Orthorhombic YSc2In3N6 from first principles

This crystal was derived from YSc2In3N6 (P4mm; itself made from ScN by substitution) by rearranging the Sc and Y atoms into a pattern of space group Imm2.

How was it computed?
The geometry is from PBEsol (420 eV cutoff) under symmetry constraints. Single-point runs followed with the hybrid HSE06.

Computing times, on virtual CPUs of a shared Intel Xeon (Granite Rapids) server
Method | k-points | One run
PBEsol | 5×5×5 | 2.9 min on 2 CPUs
r2SCAN | 5×5×5 | 99 s on 2 CPUs
HSE06 | 3×3×3 | 4.2 min on 4 CPUs
One run is the wall time to compute the 24-atom cell from scratch, at fixed geometry with those k-points, plus any analysis of its bands, orbitals and charges, which differs between methods.

The HSE06 k-mesh misses a band edge, which was reached by a step of 0.25 eV along the PBEsol bands.

Where are the atoms?
The crystal is orthorhombic (Imm2). Its primitive cell in extended XYZ format, in Å:
24
Lattice="-3.2864 3.2864 0 -3.281 -3.281 0 3.2837 -0.0027 13.8354" pbc="T T T"
N 0 0 2.294
N -3.284 0.003 2.411
N -1.64 -1.64 4.66
N -1.643 1.643 4.636
N 0 0 6.904
N -3.284 0.003 6.924
N -1.64 -1.64 9.212
N -1.643 1.643 9.099
N 0 0 11.51
N -3.284 0.003 11.614
N -1.64 -1.64 0.009
N -1.64 -1.64 13.739
Sc -1.64 -1.64 6.916
Sc -1.643 1.643 6.894
Sc -1.64 -1.64 11.53
Sc -3.284 0.003 13.819
Y -1.643 1.643 11.458
Y -3.284 0.003 0.061
In -1.64 -1.64 2.339
In -1.643 1.643 2.339
In 0 0 4.627
In -3.284 0.003 4.657
In 0 0 9.184
In -3.284 0.003 9.189

What does the calculation predict?
Property | PBEsol | HSE06
Band gap (eV) | 0.50 | 1.58
Formation energy (eV/atom) | −0.859 | n/a
Volume per atom (Å³) | 12.43 | n/a

In PBEsol the gap is direct in this ordered cell; the valence edge is mainly N p; the conduction edge is mainly Sc d and Y d.

What is known of its stability?
At 0 K, the machine-learned potential PET-OMAD-S finds no imaginary vibration at the zone centre. In PBEsol another ordering, of space group P4mm, lies 9 meV/atom lower.